Tetragonal Li2Mg2BiAs from first principles

Li2Mg2BiAs was modelled from LiMgAs (F-43m) by replacing 50% of the As by Bi in an ordered pattern.

VASP relaxed the cell in r2SCAN, with PBE PAW potentials (Li_sv, Mg, As, Bi_d), a 520 eV cutoff, Gaussian smearing of 0.02 eV. A copy was also relaxed with PBEsol (VASP), the machine-learned potential PET-OMAD-S and LDA (GPAW).

Computing times, on virtual CPUs of a shared AMD EPYC server
Method | k-points | One run
r2SCAN (VASP) | 5×5×4 | not given
r2SCAN (GPAW) | 5×5×4 | 64 s on 2 CPUs
PBEsol (VASP) | 5×5×4 | not given
LDA (GPAW) | 5×5×4 | 37 s on 2 CPUs
r2SCAN+D3(BJ) (GPAW) | 5×5×4 | 81 s on 2 CPUs
HSE06 (VASP) | 3×3×2 | not given
PET-OMAD-S | n/a | under 1 s on 1 CPU
One run is the wall time to compute the 6-atom cell from scratch, at fixed geometry with those k-points, plus any analysis of its bands, orbitals and charges, which differs between methods. Semilocal runs correct the energies, forces and stresses of HSE06 (VASP) for a coarse k-mesh, and a single run's time leaves them out.

Property | r2SCAN | PBEsol | PET-OMAD-S | LDA
Formation energy (eV/atom) | −0.698 | −0.557 | −0.566 | −0.596
Bulk modulus (GPa) | n/a | 41 | 38 | 43
Shear modulus (GPa) | n/a | 29 | 27 | 31

At 0 K, PBEsol finds no imaginary vibration at the zone centre.

The crystal is tetragonal (P-4m2). Its primitive cell in JSON:
{"lattice_angstrom": [[3.2212, -3.2212, 0.0], [3.2212, 3.2212, 0.0], [0.0, 0.0, 6.5]], "species": ["Li", "Li", "Mg", "Mg", "Bi", "As"], "fractional": [[0.0, 0.0, 0.0089], [0.5, 0.5, 0.4911], [0.0, 0.0, 0.4799], [0.5, 0.5, 0.0201], [0.0, 0.5, 0.75], [0.5, 0.0, 0.25]]}